Relaxed structures: AlSiCN

Hydrostatic pressure was applied to AlSiCN. The atoms and the lattice relaxed at each pressure.

AlSiCN (P3m1), relaxed in LDA (GPAW):
{"group": "P3m1", "cell": {"a": 3.077, "c": 5.001}, "sites": [["Al", "1a", 0, 0, 0.9997], ["C", "1a", 0, 0, 0.6016], ["N", "1b", "1/3", "2/3", 0.1295], ["Si", "1b", "1/3", "2/3", 0.4905]]}

AlSiCN (P3m1), relaxed in LAK (VASP):
{"group": "P3m1", "cell": {"a": 3.097, "c": 5.031}, "sites": [["Al", "1a", 0, 0, 0.0006], ["C", "1a", 0, 0, 0.6016], ["N", "1b", "1/3", "2/3", 0.1296], ["Si", "1b", "1/3", "2/3", 0.4895]]}

AlSiCN (P3m1), at 2 GPa, relaxed in r2SCAN (VASP):
{"group": "P3m1", "cell": {"a": 3.08, "c": 5.003}, "sites": [["Al", "1a", 0, 0, 0.0003], ["C", "1a", 0, 0, 0.6016], ["N", "1b", "1/3", "2/3", 0.1294], ["Si", "1b", "1/3", "2/3", 0.49]]}

AlSiCN (P3m1), at 2 GPa, relaxed in PBEsol (VASP):
{"group": "P3m1", "cell": {"a": 3.086, "c": 5.011}, "sites": [["Al", "1a", 0, 0, 0], ["C", "1a", 0, 0, 0.6014], ["N", "1b", "1/3", "2/3", 0.1296], ["Si", "1b", "1/3", "2/3", 0.4903]]}

AlSiCN (P3m1), at 2 GPa, relaxed in LDA (GPAW):
{"group": "P3m1", "cell": {"a": 3.068, "c": 4.985}, "sites": [["Al", "1a", 0, 0, 0.9996], ["C", "1a", 0, 0, 0.6017], ["N", "1b", "1/3", "2/3", 0.1294], ["Si", "1b", "1/3", "2/3", 0.4907]]}

AlSiCN (P3m1), at 2 GPa, relaxed in LAK (VASP):
{"group": "P3m1", "cell": {"a": 3.088, "c": 5.015}, "sites": [["Al", "1a", 0, 0, 0.0005], ["C", "1a", 0, 0, 0.6017], ["N", "1b", "1/3", "2/3", 0.1295], ["Si", "1b", "1/3", "2/3", 0.4897]]}

AlSiCN (P3m1), at 4 GPa, relaxed in r2SCAN (VASP):
{"group": "P3m1", "cell": {"a": 3.072, "c": 4.987}, "sites": [["Al", "1a", 0, 0, 0.0002], ["C", "1a", 0, 0, 0.6017], ["N", "1b", "1/3", "2/3", 0.1293], ["Si", "1b", "1/3", "2/3", 0.4901]]}

AlSiCN (P3m1), at 4 GPa, relaxed in PBEsol (VASP):
{"group": "P3m1", "cell": {"a": 3.077, "c": 4.994}, "sites": [["Al", "1a", 0, 0, 0.9999], ["C", "1a", 0, 0, 0.6015], ["N", "1b", "1/3", "2/3", 0.1294], ["Si", "1b", "1/3", "2/3", 0.4904]]}

AlSiCN (P3m1), at 4 GPa, relaxed in LDA (GPAW):
{"group": "P3m1", "cell": {"a": 3.06, "c": 4.97}, "sites": [["Al", "1a", 0, 0, 0.9995], ["C", "1a", 0, 0, 0.6018], ["N", "1b", "1/3", "2/3", 0.1292], ["Si", "1b", "1/3", "2/3", 0.4908]]}

AlSiCN (P3m1), at 4 GPa, relaxed in LAK (VASP):
{"group": "P3m1", "cell": {"a": 3.079, "c": 4.999}, "sites": [["Al", "1a", 0, 0, 0.0004], ["C", "1a", 0, 0, 0.6017], ["N", "1b", "1/3", "2/3", 0.1294], ["Si", "1b", "1/3", "2/3", 0.4898]]}

AlSiCN (P3m1), at 8 GPa, relaxed in r2SCAN (VASP):
{"group": "P3m1", "cell": {"a": 3.056, "c": 4.957}, "sites": [["Al", "1a", 0, 0, 0.0001], ["C", "1a", 0, 0, 0.6018], ["N", "1b", "1/3", "2/3", 0.129], ["Si", "1b", "1/3", "2/3", 0.4904]]}

AlSiCN (P3m1), at 8 GPa, relaxed in PBEsol (VASP):
{"group": "P3m1", "cell": {"a": 3.06, "c": 4.963}, "sites": [["Al", "1a", 0, 0, 0.9998], ["C", "1a", 0, 0, 0.6016], ["N", "1b", "1/3", "2/3", 0.1292], ["Si", "1b", "1/3", "2/3", 0.4907]]}

AlSiCN (P3m1), at 8 GPa, relaxed in LDA (GPAW):
{"group": "P3m1", "cell": {"a": 3.044, "c": 4.94}, "sites": [["Al", "1a", 0, 0, 0.9994], ["C", "1a", 0, 0, 0.6019], ["N", "1b", "1/3", "2/3", 0.129], ["Si", "1b", "1/3", "2/3", 0.4911]]}

AlSiCN (P3m1), at 8 GPa, relaxed in LAK (VASP):
{"group": "P3m1", "cell": {"a": 3.062, "c": 4.968}, "sites": [["Al", "1a", 0, 0, 0.0002], ["C", "1a", 0, 0, 0.6018], ["N", "1b", "1/3", "2/3", 0.1292], ["Si", "1b", "1/3", "2/3", 0.4901]]}
